Monoclinic BaGdFe4O7 from first principles

The starting structure is Materials Project mp-1193020.

Method
VASP relaxed the atoms and the lattice in PBE+U, with PBE PAW potentials (O, Fe_pv, Ba_sv_GW, Gd), a 520 eV cutoff, Gaussian smearing of 0.05 eV, U = 5.3 eV on Fe d, U = 6 eV on Gd f and 4×4×2 k-points along the computed cell's own vectors. The spins are collinear and spin–orbit coupling is left out, so no moment has an orbital part. An atom's moment is the part within a sphere round it, so the atoms' moments needn't add up to the cell's. In a test, such moments on V to Ni lay typically 0.2 to 0.4 μB from measured ordered moments. In a test, a search of spin orders like the one below ended with antiparallel spins for three in four known antiferromagnets, and with parallel ones for seven in eight ferromagnets.

Computing times, on virtual CPUs of a shared Intel Xeon server
Method | k-points | Work | Runs | Total CPU time
PBE+U (VASP) | 4×4×2 | 1 cell of 26 atoms, relaxed | 14 | 64 h
A total includes any relaxation, mostly from another method's geometry, and further runs for band edges, spin states, other properties or references, whose cells and meshes can differ.

The PBE+U formation energy is against the pure elements, each relaxed by the same method but with no U on Fe. It includes the fitted corrections of Wang et al. (2021) that the Materials Project uses: −0.687 eV for each O and −2.256 eV for each Fe. In a test on known compounds, such values lay typically 0.05 eV per atom from measured enthalpies, and over 0.18 in one case of ten. It doesn't show whether the crystal is stable against other compounds.

Structure
The crystal is monoclinic (P21). Its 26-atom cell in POSCAR format:
BaGdFe4O7
1.0
3.2037 -5.7292 0
3.1869 5.7199 0
0 0 10.5752
O Fe Ba Gd
14 8 2 2
Direct
0.4662 0.5397 0.2984
0.4784 0.0276 0.2259
0.9804 0.522 0.2338
0.5338 0.4603 0.7984
0.5216 0.9724 0.7259
0.0196 0.478 0.7338
0.1442 0.8189 0.9914
0.1285 0.3382 0.0057
0.6619 0.8844 0.0034
0.8558 0.1811 0.4914
0.8715 0.6618 0.5057
0.3381 0.1156 0.5034
0.0039 0.0039 0.7406
0.9961 0.9961 0.2406
0.1556 0.8424 0.172
0.1754 0.36 0.1906
0.6386 0.8341 0.1902
0.8444 0.1576 0.672
0.8246 0.64 0.6906
0.3614 0.1659 0.6902
0.9971 0.0059 0.937
0.0029 0.9941 0.437
0.7065 0.3177 0.9995
0.2935 0.6823 0.4995
0.6532 0.3448 0.3747
0.3468 0.6552 0.8747

Spin moments in μB, in the same order of atoms:
PBE+U: −0.01 0.10 0.17 −0.01 0.10 0.17 0.11 −0.01 −0.07 0.11 −0.01 −0.07 0.09 0.09 4.17 3.68 −3.65 4.17 3.68 −3.65 −3.66 −3.66 0.00 0.00 6.84 6.84

Results
Property | Method and value
Net spin moment of the 26-atom cell | PBE+U gives 16.00 μB
Formation energy | PBE+U gives −2.233 eV/atom
Volume | PBE+U gives 14.88 Å³ per atom

In PBE+U the state given has antiparallel spins that don't cancel, and a gap at the computed k-points. Its spins started with sizes of 5 μB on Fe and 7 μB on Gd. The crystal was first relaxed from a start with parallel spins, and two other patterns of signs were then tried at that geometry. The lower lay 47 meV per atom of Fe or Gd below the first state, so it was relaxed in its turn and is the one given. The first had parallel spins, with a net moment of 48.00 μB for this cell. An order that wasn't tried may lie lower. The relaxation kept the symmetry of the atoms and their starting spins. Any distortions of under 0.02 Å were then averaged out. The crystal started in the space group Cmc21 and ended in P21. That change may belong to this one state at 0 K, and need not be seen in a sample.